Monoclinic Al8AsP3Sb4 from first principles

Al8AsP3Sb4 was built from Al2AsSb (I-42d) by replacing 75% of the As by P in an ordered pattern.

Structure relaxed by HSE06 in the program VASP. Relaxed separately: r2SCAN (VASP) and the machine-learned potential SevenNet-0.

Computing times, on virtual CPUs of a shared Intel Xeon server
Method | k-points | One run
HSE06 (VASP) | 2×2×2 | 7 min on 1 CPU
r2SCAN (VASP) | 4×4×3 | 4 min on 2 CPUs
rSCAN (VASP) | 4×4×3 | 3.6 min on 1 CPU
DSH (VASP) | 2×2×2 | 2 min on 4 CPUs
G0W0@r2SCAN (VASP) | 2×2×2 | 11 min on 16 CPUs
evGW@r2SCAN (VASP) | 2×2×2 | 14 min on 16 CPUs
SevenNet-0 | n/a | under 1 s on 1 CPU
One run is the wall time to compute the 16-atom cell from scratch, at fixed geometry with those k-points, plus any analysis of its bands, orbitals and charges, which differs between methods. One run of DSH (VASP) leaves out the run for its permittivity. Semilocal runs correct the energies, forces and stresses of HSE06 (VASP) for a coarse k-mesh, and a single run's time leaves them out.

Spin-orbit coupling is left out of the properties listed below, though the crystal holds Sb. The formation energy's elemental references include orthorhombic P. The HSE06 k-mesh is coarse, which can put its gap about 0.05 eV off.

data_Al8AsP3Sb4
_symmetry_space_group_name_H-M 'C2'
_symmetry_Int_Tables_number 5
_cell_length_a 8.268
_cell_length_b 11.61
_cell_length_c 8.269
_cell_angle_alpha 90
_cell_angle_beta 90
_cell_angle_gamma 90
loop_
_atom_site_label
_atom_site_fract_x
_atom_site_fract_y
_atom_site_fract_z
Al1 0.0194 0.6274 0.2373
Al2 0.0187 0.1248 0.7307
Al3 0.2684 0.376 0.5182
Al4 0.2636 0.8718 0.02
P1 0.2495 0.25 0.747
As1 0 0.5 0
P2 0 0.0001 0.5
Sb1 0.2499 0.25 0.2511
Sb2 0 0.0002 0
Sb3 0 0.4997 0.5

At 0 K, SevenNet-0 finds no imaginary vibration at the zone centre.

Band gap (eV): HSE06 gives 1.80, r2SCAN gives 1.49
Formation energy (eV/atom): HSE06 gives −0.461, r2SCAN gives −0.451, SevenNet-0 gives −0.359
Volume per atom (Å³): HSE06 gives 24.81, r2SCAN gives 24.91, SevenNet-0 gives 25.15
Bulk modulus (GPa): SevenNet-0 gives 69

In HSE06 the gap is nearly direct in this ordered cell; the valence edge is mainly Sb p; the conduction edge is mainly Al p, Sb s and Sb d. evGW@r2SCAN tends to overestimate gaps. The self-consistent evGW@r2SCAN in the program VASP gives a band gap of 1.84 eV.